Orthorhombic Nb6Ir5Pt from first principles

This crystal was derived from Mo6Ir5Pt (Pmm2; itself made from MoIr by substitution) by replacing Mo by Nb.

How was it computed?
r2SCAN: meta-GGA DFT (VASP), gave the structure
PBEsol: plane-wave DFT (Quantum ESPRESSO), relaxed for itself
PET-OMAD-S: machine-learned potential, relaxed for itself

Computing times, on virtual CPUs of a shared server
Method | k-points | One run
r2SCAN (VASP) | 12×3×7 | not given
PBEsol (Quantum ESPRESSO) | 12×3×7 | 4 min on 16 CPUs
PET-OMAD-S | n/a | under 1 s on 1 CPU
One run is the wall time to compute the 12-atom cell from scratch, at fixed geometry with those k-points, plus any analysis of its bands, orbitals and charges, which differs between methods.

The density of states is a broadened average over interpolated bands, and can be 20% or more from the value at the Fermi level itself.

Where are the atoms?
data_Nb6Ir5Pt
_symmetry_space_group_name_H-M 'Pmm2'
_symmetry_Int_Tables_number 25
_cell_length_a 2.824
_cell_length_b 13.835
_cell_length_c 4.919
_cell_angle_alpha 90
_cell_angle_beta 90
_cell_angle_gamma 90
loop_
_atom_site_label
_atom_site_fract_x
_atom_site_fract_y
_atom_site_fract_z
Nb1 0 0.3336 0.1959
Nb2 0 0.1715 0.8102
Nb3 0 0 0.1901
Nb4 0 0.5 0.8036
Ir1 0.5 0.3344 0.6863
Ir2 0.5 0.1651 0.3139
Ir3 0.5 0.5 0.3105
Pt1 0.5 0 0.6835

What does the calculation predict?
Method | Formation energy (eV/atom) | Volume per atom (Å³) | Density of states within 0.4 eV of E_F (states/eV per atom)
r2SCAN | −0.598 | 16.01 | 0.86
PBEsol | −0.533 | 15.67 | 0.91
PET-OMAD-S | −0.540 | 15.67 | n/a

It has no band gap in r2SCAN, and the states at the Fermi level are mainly Nb d and Ir d.

What is known of its stability?
At 0 K, PET-OMAD-S finds it unstable, with imaginary vibration at the zone centre (down to 47i cm⁻¹).